CdSc2O4 (Fd-3m)

CdSc2O4 was built from CdIn2O4 (Fd-3m) by replacing In by Sc.

VASP relaxed the cell in PBE, with PBE PAW potentials (O, Sc_sv, Cd), a 520 eV cutoff, Gaussian smearing of 0.02 eV. That geometry also served for SCAN (VASP). A copy was also relaxed with the machine-learned potential SevenNet-0+D3(BJ).

Computing times, on virtual CPUs of a shared server
Method | k-points | One run
PBE (VASP) | 5×5×5 | 2.3 min on 1 CPU
SCAN (VASP) | 5×5×5 | 8.4 min on 1 CPU
SevenNet-0+D3(BJ) | n/a | under 1 s on 1 CPU
One run is the wall time to compute the 14-atom cell from scratch, at fixed geometry with those k-points, plus any analysis of its bands, orbitals and charges, which differs between methods.

The crystal is cubic (Fd-3m). Its primitive cell in extended XYZ format, in Å:
14
Lattice="-3.2139 -4.5451 3.2139 3.2139 -4.5451 3.2139 0 0 6.4278" pbc="T T T"
O 0 -3.264 4.616
O 1.811 -5.537 9.642
O 0 -8.098 7.83
O -1.811 -5.537 9.642
O 0 -3.264 8.239
O 1.811 -5.826 6.428
O 0 -8.098 11.453
O -1.811 -5.826 6.428
Cd 0 -6.818 9.642
Cd 0 -4.545 6.428
Sc -1.607 -3.409 3.214
Sc 0 -1.136 1.607
Sc 1.607 -3.409 3.214
Sc 0 -1.136 4.821

Sc has 6 O at 2.14 Å; Cd has 4 O at 2.22 Å.

At 0 K, PBE finds no imaginary vibration at the zone centre.

Property | Method and value
Band gap (eV) | PBE gives 2.74, SCAN gives 3.21
Formation energy (eV/atom) | PBE gives −2.845, SevenNet-0+D3(BJ) gives −2.936
Volume per atom (Å³) | PBE gives 13.41, SevenNet-0+D3(BJ) gives 13.14
Mean static permittivity | PBE gives 17.8
Bulk modulus (GPa) | PBE gives 140, SevenNet-0+D3(BJ) gives 140
Harmonic-mean electron mass (m_e) | PBE gives 0.356, SCAN gives 0.374
Mean electronic permittivity | PBE gives 4.59

In PBE the gap is direct; the valence edge is mainly O p; the conduction edge is mainly Cd s and O s.